Relaxed structures: TiNbSi

In TiNbSi, one Ti atom in 9 was replaced by Mg, Mo or W. All runs used one cell of 27 atoms, in which the atoms and the lattice relaxed.

TiNbSi (P31m), relaxed in r2SCAN:
{"group": "P31m", "cell": {"a": 6.8, "c": 3.561}, "sites": [["Nb", "3c", 0, 0.5863, 0.5001], ["Si", "1a", 0, 0, 0.4999], ["Si", "2b", "1/3", "2/3", 0], ["Ti", "3c", 0, 0.2531, 0.9999]]}

TiNbSi (P31m), relaxed in PBEsol:
{"group": "P31m", "cell": {"a": 6.764, "c": 3.526}, "sites": [["Nb", "3c", 0, 0.4136, 0.4999], ["Si", "1a", 0, 0, 0.5002], ["Si", "2b", "1/3", "2/3", 0.9999], ["Ti", "3c", 0, 0.7462, 0.0001]]}

TiNbSi (P31m), relaxed in HISS:
{"group": "P31m", "cell": {"a": 6.729, "c": 3.563}, "sites": [["Nb", "3c", 0, 0.4146, 0.4995], ["Si", "1a", 0, 0, 0.5004], ["Si", "2b", "1/3", "2/3", 0.9998], ["Ti", "3c", 0, 0.7488, 0.0004]]}

TiNbSi (P31m), relaxed in HSE06:
{"group": "P31m", "cell": {"a": 6.758, "c": 3.563}, "sites": [["Nb", "3c", 0, 0.4143, 0.4998], ["Si", "1a", 0, 0, 0.5002], ["Si", "2b", "1/3", "2/3", 0], ["Ti", "3c", 0, 0.748, 0.0002]]}

Mg substituting for Ti in TiNbSi (P31m), 1 in 9, relaxed in r2SCAN:
27
Lattice="6.8152 0 3.5554 -3.4072 5.8959 3.5546 -3.4072 -5.8959 3.5546" pbc="T T T"
Si -0.012 0 1.785
Ti -0.874 -1.505 3.552
Ti 1.731 0 3.581
Ti -0.874 1.505 3.552
Nb -2.012 -3.445 5.349
Nb 1.406 -2.414 5.332
Nb -2.76 0 5.313
Si -0.025 0 5.324
Nb 3.996 0 5.33
Nb 1.406 2.414 5.332
Nb -2.012 3.445 5.349
Ti 2.561 -4.397 7.111
Si 0.006 -3.937 7.103
Si -3.394 -1.965 7.113
Si 3.399 -1.959 7.118
Ti -0.869 -1.501 7.111
Mg -5.065 0 7.111
Ti 1.722 0 7.077
Ti -0.869 1.501 7.111
Si -3.394 1.965 7.113
Si 3.399 1.959 7.118
Si 0.006 3.937 7.103
Ti 2.561 4.397 7.111
Nb 1.376 -2.461 8.873
Nb -2.763 0 8.906
Si -0.007 0 8.885
Nb 1.376 2.461 8.873

Mg substituting for Ti in TiNbSi (P31m), 1 in 9, relaxed in PBEsol:
27
Lattice="6.7829 0 3.5194 -3.3911 5.8672 3.5188 -3.3911 -5.8672 3.5188" pbc="T T T"
Si -0.018 0 1.77
Si 0.014 -3.91 3.524
Si -3.4 -1.948 3.528
Ti -0.871 -1.502 3.519
Ti 1.727 0 3.543
Ti -0.871 1.502 3.519
Si -3.4 1.948 3.528
Si 0.014 3.91 3.524
Nb -2.003 -3.43 5.294
Nb 1.4 -2.401 5.279
Nb -2.742 0 5.261
Si -0.021 0 5.27
Nb 3.98 0 5.277
Nb 1.4 2.401 5.279
Nb -2.003 3.43 5.294
Ti 2.546 -4.369 7.04
Si 0.006 -3.919 7.028
Ti -0.867 -1.5 7.036
Mg -5.04 0 7.037
Ti 1.718 0 7.01
Ti -0.867 1.5 7.036
Si 0.006 3.919 7.028
Ti 2.546 4.369 7.04
Nb 1.369 -2.45 8.784
Nb -2.747 0 8.814
Si -0.015 0 8.791
Nb 1.369 2.45 8.784

Mg substituting for Ti in TiNbSi (P31m), 1 in 9, relaxed in HISS:
27
Lattice="6.7542 0 3.5487 -3.3768 5.8421 3.5481 -3.3768 -5.8421 3.5481" pbc="T T T"
Si -0.01 0 1.779
Ti -0.864 -1.485 3.545
Ti -0.864 1.485 3.545
Ti 1.709 0 3.576
Nb -1.992 -3.409 5.34
Nb 1.394 -2.393 5.319
Nb -2.739 0 5.301
Si -0.027 0 5.314
Nb 3.954 0 5.32
Nb 1.394 2.393 5.319
Nb -1.992 3.409 5.34
Ti 2.539 -4.365 7.098
Si 0.004 -3.9 7.092
Si -3.361 -1.95 7.099
Si 3.367 -1.943 7.103
Ti -0.859 -1.479 7.1
Mg -5.019 0 7.1
Ti 1.7 0 7.062
Ti -0.859 1.479 7.1
Si -3.361 1.95 7.099
Si 3.367 1.943 7.103
Si 0.004 3.9 7.092
Ti 2.539 4.365 7.098
Nb 1.366 -2.439 8.855
Nb -2.74 0 8.893
Si -0.004 0 8.872
Nb 1.366 2.439 8.855

Mg substituting for Ti in TiNbSi (P31m), 1 in 9, relaxed in HSE06:
27
Lattice="6.7828 0 3.549 -3.391 5.8676 3.5482 -3.391 -5.8676 3.5482" pbc="T T T"
Si -0.01 0 1.78
Ti -0.868 -1.494 3.545
Ti -0.868 1.494 3.545
Ti 1.721 0 3.576
Nb -2.002 -3.426 5.34
Nb 1.399 -2.403 5.321
Nb -2.746 0 5.302
Si -0.026 0 5.314
Nb 3.972 0 5.32
Nb 1.399 2.403 5.321
Nb -2.002 3.426 5.34
Ti 2.549 -4.379 7.099
Si 0.005 -3.917 7.091
Si -3.376 -1.958 7.1
Si 3.381 -1.951 7.104
Ti -0.864 -1.489 7.098
Mg -5.038 0 7.098
Ti 1.71 0 7.063
Ti -0.864 1.489 7.098
Si -3.376 1.958 7.1
Si 3.381 1.951 7.104
Si 0.005 3.917 7.091
Ti 2.549 4.379 7.099
Nb 1.369 -2.451 8.856
Nb -2.749 0 8.891
Si -0.006 0 8.87
Nb 1.369 2.451 8.856

Mo substituting for Ti in TiNbSi (P31m), 1 in 9, relaxed in r2SCAN:
27
Lattice="6.8072 0 3.536 -3.4022 5.9111 3.5333 -3.4022 -5.9111 3.5333" pbc="T T T"
Si 0.011 0 1.729
Si -0.027 -3.956 3.537
Si -3.391 -1.955 3.537
Ti -0.836 -1.487 3.517
Ti 1.725 0 3.491
Ti -0.836 1.487 3.517
Si -3.391 1.955 3.537
Si -0.027 3.956 3.537
Nb -2.004 -3.45 5.308
Nb 1.407 -2.439 5.3
Nb -2.813 0 5.315
Si 0.019 0 5.31
Nb 4.009 0 5.292
Nb 1.407 2.439 5.3
Nb -2.004 3.45 5.308
Ti 2.537 -4.371 7.064
Si -0.007 -3.941 7.059
Ti -0.866 -1.497 7.094
Mo -5.077 0 7.071
Ti 1.734 0 7.106
Ti -0.866 1.497 7.094
Si -0.007 3.941 7.059
Ti 2.537 4.371 7.064
Nb 1.394 -2.45 8.826
Nb -2.805 0 8.834
Nb 1.394 2.45 8.826
Si 0.015 0 8.871

Mo substituting for Ti in TiNbSi (P31m), 1 in 9, relaxed in PBEsol:
27
Lattice="6.7785 0 3.4995 -3.3879 5.879 3.497 -3.3879 -5.879 3.497" pbc="T T T"
Si 0.004 0 1.71
Si -0.019 -3.931 3.499
Si -3.377 -1.945 3.501
Ti -0.838 -1.484 3.482
Ti 1.723 0 3.45
Ti -0.838 1.484 3.482
Si -3.377 1.945 3.501
Si -0.019 3.931 3.499
Nb -1.995 -3.439 5.248
Nb 1.403 -2.426 5.247
Nb 3.987 0 5.237
Nb 1.403 2.426 5.247
Nb -1.995 3.439 5.248
Nb -2.796 0 5.26
Si 0.024 0 5.254
Ti 2.518 -4.344 6.991
Si -0.009 -3.918 6.988
Ti -0.862 -1.49 7.02
Mo -5.046 0 6.999
Ti 1.731 0 7.037
Ti -0.862 1.49 7.02
Si -0.009 3.918 6.988
Ti 2.518 4.344 6.991
Nb 1.389 -2.43 8.741
Nb -2.792 0 8.741
Nb 1.389 2.43 8.741
Si 0.01 0 8.782

Mo substituting for Ti in TiNbSi (P31m), 1 in 9, relaxed in HISS:
27
Lattice="6.7012 0 3.5534 -3.3495 5.8576 3.5512 -3.3495 -5.8576 3.5512" pbc="T T T"
Si -0.021 0 1.793
Ti 1.698 0 3.516
Si -3.343 -1.935 3.553
Ti -0.809 -1.491 3.564
Ti -0.809 1.491 3.564
Si -3.343 1.935 3.553
Nb 1.384 -2.419 5.315
Nb -2.769 0 5.325
Si 0.011 0 5.335
Nb 3.95 0 5.326
Nb 1.384 2.419 5.315
Nb -1.974 -3.398 5.36
Nb -1.974 3.398 5.36
Ti 2.57 -4.358 7.097
Si 0.022 -3.917 7.093
Si -3.407 -1.892 7.112
Ti -0.85 -1.507 7.099
Mo -5.113 0 7.105
Ti 1.698 0 7.132
Ti -0.85 1.507 7.099
Si -3.407 1.892 7.112
Si 0.022 3.917 7.093
Ti 2.57 4.358 7.097
Nb 1.38 -2.447 8.861
Nb -2.747 0 8.891
Si -0.021 0 8.853
Nb 1.38 2.447 8.861

Mo substituting for Ti in TiNbSi (P31m), 1 in 9, relaxed in HSE06:
27
Lattice="6.7375 0 3.5474 -3.3674 5.8851 3.5448 -3.3674 -5.8851 3.5448" pbc="T T T"
Si -0.017 0 1.782
Si -3.36 -1.944 3.548
Ti 1.708 0 3.511
Si -3.36 1.944 3.548
Ti -0.815 -1.5 3.554
Ti -0.815 1.5 3.554
Nb -1.984 -3.419 5.347
Nb 1.391 -2.427 5.308
Nb -2.78 0 5.32
Si 0.009 0 5.327
Nb 3.977 0 5.317
Nb 1.391 2.427 5.308
Nb -1.984 3.419 5.347
Ti 2.572 -4.37 7.083
Si 0.018 -3.936 7.081
Si -3.422 -1.905 7.098
Ti -0.857 -1.516 7.092
Mo -5.12 0 7.092
Ti 1.713 0 7.119
Ti -0.857 1.516 7.092
Si -3.422 1.905 7.098
Si 0.018 3.936 7.081
Ti 2.572 4.37 7.083
Nb 1.384 -2.457 8.845
Si -0.014 0 8.845
Nb 1.384 2.457 8.845
Nb -2.76 0 8.872

W substituting for Ti in TiNbSi (P31m), 1 in 9, relaxed in r2SCAN:
27
Lattice="6.8105 0 3.5392 -3.4039 5.9022 3.5366 -3.4039 -5.9022 3.5366" pbc="T T T"
Si -0.001 0 1.737
Si -0.017 -3.943 3.538
Si -3.391 -1.956 3.538
Ti -0.839 -1.483 3.526
Ti 1.727 0 3.49
Ti -0.839 1.483 3.526
Si -3.391 1.956 3.538
Si -0.017 3.943 3.538
Nb -1.998 -3.455 5.305
Nb 1.41 -2.444 5.306
Nb -2.822 0 5.323
Si 0.03 0 5.314
Nb 4.004 0 5.297
Nb 1.41 2.444 5.306
Nb -1.998 3.455 5.305
Ti 2.532 -4.372 7.072
Si -0.008 -3.932 7.07
Ti -0.866 -1.491 7.093
W -5.08 0 7.076
Ti 1.734 0 7.12
Ti -0.866 1.491 7.093
Si -0.008 3.932 7.07
Ti 2.532 4.372 7.072
Nb 1.406 -2.434 8.842
Nb -2.82 0 8.835
Nb 1.406 2.434 8.842
Si -0.001 0 8.873

W substituting for Ti in TiNbSi (P31m), 1 in 9, relaxed in PBEsol:
27
Lattice="6.7812 0 3.5033 -3.3895 5.8716 3.5011 -3.3895 -5.8716 3.5011" pbc="T T T"
Si -0.01 0 1.721
Si -0.009 -3.92 3.501
Si -3.378 -1.945 3.503
Ti -0.841 -1.481 3.492
Ti 1.723 0 3.45
Ti -0.841 1.481 3.492
Si -3.378 1.945 3.503
Si -0.009 3.92 3.501
Nb -1.99 -3.443 5.248
Nb 3.983 0 5.244
Nb -1.99 3.443 5.248
Nb 1.405 -2.43 5.254
Nb -2.803 0 5.268
Si 0.032 0 5.259
Nb 1.405 2.43 5.254
Ti 2.515 -4.345 7.001
Si -0.008 -3.911 7
Ti -0.862 -1.487 7.02
W -5.053 0 7.006
Ti -0.862 1.487 7.02
Si -0.008 3.911 7
Ti 2.515 4.345 7.001
Ti 1.73 0 7.051
Nb -2.805 0 8.746
Nb 1.4 -2.417 8.757
Si -0.007 0 8.783
Nb 1.4 2.417 8.757

W substituting for Ti in TiNbSi (P31m), 1 in 9, relaxed in HISS:
27
Lattice="6.7042 0 3.5532 -3.3517 5.855 3.5524 -3.3517 -5.855 3.5524" pbc="T T T"
Si -0.035 0 1.801
Ti 1.699 0 3.515
Si -3.346 -1.935 3.554
Ti -0.81 -1.493 3.57
Ti -0.81 1.493 3.57
Si -3.346 1.935 3.554
Nb 1.384 -2.423 5.315
Nb -2.77 0 5.327
Si 0.019 0 5.336
Nb 3.948 0 5.328
Nb 1.384 2.423 5.315
Nb -1.972 -3.403 5.355
Nb -1.972 3.403 5.355
Ti 2.57 -4.358 7.1
Si 0.023 -3.913 7.098
Si -3.4 -1.894 7.111
Ti -0.85 -1.508 7.093
W -5.117 0 7.103
Ti 1.696 0 7.143
Ti -0.85 1.508 7.093
Si -3.4 1.894 7.111
Si 0.023 3.913 7.098
Ti 2.57 4.358 7.1
Si -0.042 0 8.848
Nb 1.383 -2.439 8.869
Nb -2.758 0 8.89
Nb 1.383 2.439 8.869

W substituting for Ti in TiNbSi (P31m), 1 in 9, relaxed in HSE06:
27
Lattice="6.7377 0 3.5509 -3.368 5.8802 3.5493 -3.368 -5.8802 3.5493" pbc="T T T"
Si -0.034 0 1.794
Ti 1.709 0 3.512
Si -3.361 -1.944 3.55
Ti -0.815 -1.502 3.565
Ti -0.815 1.502 3.565
Si -3.361 1.944 3.55
Nb -1.98 -3.422 5.348
Nb 1.392 -2.433 5.313
Nb -2.78 0 5.325
Si 0.02 0 5.333
Nb 3.969 0 5.323
Nb 1.392 2.433 5.313
Nb -1.98 3.422 5.348
Ti 2.573 -4.37 7.094
Si 0.019 -3.931 7.093
Si -3.415 -1.905 7.104
Ti -0.856 -1.515 7.091
W -5.128 0 7.097
Ti 1.709 0 7.137
Ti -0.856 1.515 7.091
Si -3.415 1.905 7.104
Si 0.019 3.931 7.093
Ti 2.573 4.37 7.094
Si -0.038 0 8.847
Nb 1.39 -2.448 8.862
Nb -2.771 0 8.88
Nb 1.39 2.448 8.862
